Crystal record: Ge2BiIn3Se8 (C222)

Ge2BiIn3Se8 was derived from Ge2BiSb3Te8 (C222; itself made from GeSb2Te4 by substitution) by replacing Te by Se, then replacing Sb by In.

How was it computed?
We optimised the atoms and lattice with plane-wave PBE in VASP, keeping the symmetry. We then ran LAK (VASP) on the result. For comparison we relaxed it with the machine-learned potential PET-OMAD-S.

Computing times, on virtual CPUs of a shared server
Method | k-points | One run
PBE (VASP) | 5×5×4 | 3.5 min on 4 CPUs
LAK (VASP) | 5×5×4 | 7.4 min on 8 CPUs
PET-OMAD-S | n/a | under 1 s on 1 CPU
One run is the wall time to compute the 14-atom cell from scratch, at fixed geometry with those k-points, plus any analysis of its bands, orbitals and charges, which differs between methods.

A machine-learned potential finds that this structure, once disturbed, distorts and gains at least 49 meV per atom. The density of states is a broadened average over interpolated bands, and can be 20% or more from the value at the Fermi level itself.

Where are the atoms?
{"space_group": "C222 (No. 21)", "abc_angstrom": [8.196, 11.021, 8.195], "angles": [90, 90, 90], "sites": [["Ge", "2a", 0, 0, 0], ["Ge", "2c", 0, 0.5, 0.5], ["In", "2b", 0, 0.5, 0], ["In", "4k", 0.25, 0.75, 0.2461], ["Se", "8l", 0.247, 0.5063, 0.2472], ["Se", "4g", 0, 0.2506, 0], ["Se", "4h", 0, 0.2604, 0.5], ["Bi", "2d", 0, 0, 0.5]]}

What does the calculation predict?
Property | PBE | PET-OMAD-S | LAK
Formation energy (eV/atom) | −0.277 | −0.295 | n/a
Volume per atom (Å³) | 26.44 | 24.91 | n/a
Density of states within 0.4 eV of E_F (states/eV per atom) | 0.27 | n/a | 0.17

It has no band gap in PBE.

What is known of its stability?
At 0 K, PET-OMAD-S finds it unstable, with imaginary vibration at the zone centre (down to 84i cm⁻¹).